Relaxed structures: Ni3In

In Ni3In, one In atom in 8 was replaced by Al or Ga. All runs used one cell of 32 atoms, in which the atoms and the lattice relaxed.

Al substituting for In in Ni3In (Pm-3m), 1 in 8, spin-polarized, relaxed in PBEsol:
{"group": "Pm-3m", "cell": {"a": 7.328}, "sites": [["Al", "1a", 0, 0, 0], ["In", "1b", 0.5, 0.5, 0.5], ["In", "3c", 0, 0.5, 0.5], ["In", "3d", 0, 0, 0.5], ["Ni", "12i", 0, 0.2435, 0.2435], ["Ni", "12j", 0.2491, 0.2491, 0.5]]}

Al substituting for In in Ni3In (Pm-3m), 1 in 8, spin-polarized, relaxed in r2SCAN:
{"group": "Pm-3m", "cell": {"a": 7.357}, "sites": [["Al", "1a", 0, 0, 0], ["In", "1b", 0.5, 0.5, 0.5], ["In", "3c", 0, 0.5, 0.5], ["In", "3d", 0, 0, 0.5], ["Ni", "12i", 0, 0.2431, 0.2431], ["Ni", "12j", 0.2491, 0.2491, 0.5]]}

Al substituting for In in Ni3In (Pm-3m), 1 in 8, spin-polarized, relaxed in HSE06 (doubtful):
{"group": "Pm-3m", "cell": {"a": 7.412}, "sites": [["Al", "1a", 0, 0, 0], ["In", "1b", 0.5, 0.5, 0.5], ["In", "3c", 0, 0.5, 0.5], ["In", "3d", 0, 0, 0.5], ["Ni", "12i", 0, 0.2427, 0.2427], ["Ni", "12j", 0.25, 0.25, 0.5]]}

Ga substituting for In in Ni3In (Pm-3m), 1 in 8, spin-polarized, relaxed in PBEsol:
{"group": "Pm-3m", "cell": {"a": 7.33}, "sites": [["Ga", "1a", 0, 0, 0], ["In", "1b", 0.5, 0.5, 0.5], ["In", "3c", 0, 0.5, 0.5], ["In", "3d", 0, 0, 0.5], ["Ni", "12i", 0, 0.2438, 0.2438], ["Ni", "12j", 0.2491, 0.2491, 0.5]]}

Ga substituting for In in Ni3In (Pm-3m), 1 in 8, spin-polarized, relaxed in r2SCAN (doubtful):
{"group": "Pm-3m", "cell": {"a": 7.36}, "sites": [["Ga", "1a", 0, 0, 0], ["In", "1b", 0.5, 0.5, 0.5], ["In", "3c", 0, 0.5, 0.5], ["In", "3d", 0, 0, 0.5], ["Ni", "12i", 0, 0.2436, 0.2436], ["Ni", "12j", 0.2491, 0.2491, 0.5]]}

Ga substituting for In in Ni3In (Pm-3m), 1 in 8, spin-polarized, relaxed in HSE06 (doubtful):
{"group": "Pm-3m", "cell": {"a": 7.415}, "sites": [["Ga", "1a", 0, 0, 0], ["In", "1b", 0.5, 0.5, 0.5], ["In", "3c", 0, 0.5, 0.5], ["In", "3d", 0, 0, 0.5], ["Ni", "12i", 0, 0.2435, 0.2435], ["Ni", "12j", 0.2499, 0.2499, 0.5]]}
